Relaxed structures: FeCoSi

Hydrostatic pressure was applied to FeCoSi. The atoms and the lattice relaxed at each pressure.

FeCoSi (Pnma), spin-polarized, relaxed in r2SCAN (doubtful):
{"group": "Pnma", "cell": {"a": 4.859, "b": 3.822, "c": 7.127}, "sites": [["Co", "4c", 0.1893, 0.25, 0.4305], ["Fe", "4c", 0.0306, 0.25, 0.7553], ["Si", "4c", 0.1998, 0.25, 0.094]]}

FeCoSi (Pnma), at 2.5 GPa, spin-polarized, relaxed in PBEsol (doubtful: the cells may be in different spin or electronic states, so their differences needn't come from the stated change):
{"group": "Pnma", "cell": {"a": 4.804, "b": 3.663, "c": 6.966}, "sites": [["Co", "4c", 0.1727, 0.25, 0.4372], ["Fe", "4c", 0.0402, 0.25, 0.7783], ["Si", "4c", 0.1985, 0.25, 0.1066]]}

FeCoSi (Pnma), at 2.5 GPa, spin-polarized, relaxed in r2SCAN (doubtful):
{"group": "Pnma", "cell": {"a": 4.834, "b": 3.803, "c": 7.103}, "sites": [["Co", "4c", 0.1885, 0.25, 0.4305], ["Fe", "4c", 0.0318, 0.25, 0.7559], ["Si", "4c", 0.1988, 0.25, 0.0942]]}

FeCoSi (Pnma), at 5 GPa, spin-polarized, relaxed in PBEsol (doubtful: the cells may be in different spin or electronic states, so their differences needn't come from the stated change):
{"group": "Pnma", "cell": {"a": 4.787, "b": 3.654, "c": 6.944}, "sites": [["Co", "4c", 0.1726, 0.25, 0.4371], ["Fe", "4c", 0.0404, 0.25, 0.7782], ["Si", "4c", 0.1979, 0.25, 0.1065]]}

FeCoSi (Pnma), at 5 GPa, spin-polarized, relaxed in r2SCAN (doubtful):
{"group": "Pnma", "cell": {"a": 4.811, "b": 3.784, "c": 7.081}, "sites": [["Co", "4c", 0.1877, 0.25, 0.4306], ["Fe", "4c", 0.0332, 0.25, 0.7566], ["Si", "4c", 0.198, 0.25, 0.0944]]}

FeCoSi (Pnma), at 7.5 GPa, spin-polarized, relaxed in PBEsol (doubtful: the cells may be in different spin or electronic states, so their differences needn't come from the stated change):
{"group": "Pnma", "cell": {"a": 4.771, "b": 3.644, "c": 6.924}, "sites": [["Co", "4c", 0.1725, 0.25, 0.4371], ["Fe", "4c", 0.0404, 0.25, 0.778], ["Si", "4c", 0.1972, 0.25, 0.1062]]}

FeCoSi (Pnma), at 7.5 GPa, spin-polarized, relaxed in r2SCAN (doubtful):
{"group": "Pnma", "cell": {"a": 4.79, "b": 3.766, "c": 7.06}, "sites": [["Co", "4c", 0.1867, 0.25, 0.4307], ["Fe", "4c", 0.0345, 0.25, 0.7572], ["Si", "4c", 0.1971, 0.25, 0.0947]]}

FeCoSi (Pnma), at 10 GPa, spin-polarized, relaxed in PBEsol (doubtful: the cells may be in different spin or electronic states, so their differences needn't come from the stated change):
{"group": "Pnma", "cell": {"a": 4.756, "b": 3.635, "c": 6.906}, "sites": [["Co", "4c", 0.1724, 0.25, 0.4371], ["Fe", "4c", 0.0406, 0.25, 0.7778], ["Si", "4c", 0.1966, 0.25, 0.1061]]}

FeCoSi (Pnma), at 10 GPa, spin-polarized, relaxed in r2SCAN (doubtful):
{"group": "Pnma", "cell": {"a": 4.77, "b": 3.749, "c": 7.042}, "sites": [["Co", "4c", 0.1856, 0.25, 0.4307], ["Fe", "4c", 0.036, 0.25, 0.7578], ["Si", "4c", 0.196, 0.25, 0.0948]]}
